Relaxed structures: Pd5AuSn2

Hydrostatic pressure was applied to Pd5AuSn2. The atoms and the lattice relaxed at each pressure.

Pd5AuSn2 (Amm2), at 4 GPa, relaxed in PBEsol (VASP):
{"group": "Amm2", "cell": {"a": 4.597, "b": 5.68, "c": 9.633}, "sites": [["Au", "2a", 0, 0, 0.1558], ["Pd", "2b", 0.5, 0, 0.8382], ["Pd", "4d", 0, 0.2464, 0.4116], ["Pd", "4e", 0.5, 0.2484, 0.5876], ["Sn", "2a", 0, 0, 0.6667], ["Sn", "2b", 0.5, 0, 0.341]]}

Pd5AuSn2 (Amm2), at 8 GPa, relaxed in PBEsol (VASP):
{"group": "Amm2", "cell": {"a": 4.568, "b": 5.643, "c": 9.57}, "sites": [["Au", "2a", 0, 0, 0.1564], ["Pd", "2b", 0.5, 0, 0.8381], ["Pd", "4d", 0, 0.2467, 0.4118], ["Pd", "4e", 0.5, 0.2484, 0.5874], ["Sn", "2a", 0, 0, 0.6664], ["Sn", "2b", 0.5, 0, 0.3407]]}

Pd5AuSn2 (Amm2), at 12 GPa, relaxed in PBEsol (VASP):
{"group": "Amm2", "cell": {"a": 4.541, "b": 5.612, "c": 9.511}, "sites": [["Au", "2a", 0, 0, 0.1567], ["Pd", "2b", 0.5, 0, 0.8381], ["Pd", "4d", 0, 0.2469, 0.4119], ["Pd", "4e", 0.5, 0.2484, 0.5873], ["Sn", "2a", 0, 0, 0.6663], ["Sn", "2b", 0.5, 0, 0.3405]]}
